Triclinic MgGaAlSeS2Te from first principles

This crystal was modelled from MgGaAlSe3Te (P1) by replacing 66.7% of the Se by S in an ordered pattern.

The geometry is from HSE06 (our DFT code, 420 eV cutoff). Values from r2SCAN (our DFT code), the machine-learned potential PET-OMAD-S+D3(BJ) and LAK (VASP) follow a separate relaxation.

Computing times, on virtual CPUs of a shared AMD EPYC server
Method | k-points | One run
HSE06 (our DFT code) | 5×5×5 | 2.8 min on 2 CPUs
r2SCAN (our DFT code) | 5×5×5 | 2.2 min on 1 CPU
LAK (VASP) | 5×5×5 | not given
PET-OMAD-S+D3(BJ) | n/a | under 1 s on 1 CPU
One run is the wall time to compute the 7-atom cell from scratch, at fixed geometry with those k-points, plus any analysis of its bands, orbitals and charges, which differs between methods.

Spin-orbit coupling is left out of the properties listed below, though the crystal holds Te. The formation energy's elemental references include the S8 molecule.

The crystal is triclinic (P1). Its primitive cell in fractional coordinates:
a, b, c = 5.684, 5.934, 6.576 Å; α, β, γ = 114.12°, 113.76°, 92.38°
Mg 0.9908 0.9877 0.9783
Al 0.7874 0.2653 0.5306
Ga 0.5214 0.4889 0.0056
S 0.1431 0.1556 0.7513
S 0.6433 0.583 0.7481
Se 0.8948 0.3848 0.2669
Te 0.4011 0.862 0.2968

Mg has 2 S at 2.48 to 2.49, 1 Se at 2.60 and 1 Te at 2.80 Å; Al has 2 S at 2.27, 1 Se at 2.39 and 1 Te at 2.60 Å; Ga has 2 S at 2.31 to 2.32, 1 Se at 2.42 and 1 Te at 2.60 Å.

Property | HSE06 | r2SCAN | PET-OMAD-S+D3(BJ) | LAK
Band gap (eV) | 2.96 | 2.55 | n/a | 2.62
Formation energy (eV/atom) | −1.000 | −1.034 | −0.861 | −1.040
Volume per atom (Å³) | 25.65 | 25.58 | 23.70 | 26.30
Bulk modulus (GPa) | n/a | n/a | 39 | n/a
Harmonic-mean electron mass (m_e) | n/a | 0.293 | n/a | n/a
Shear modulus (GPa) | n/a | n/a | 19 | n/a

In HSE06 the gap is indirect.

At 0 K, HSE06 finds no imaginary vibration at the zone centre.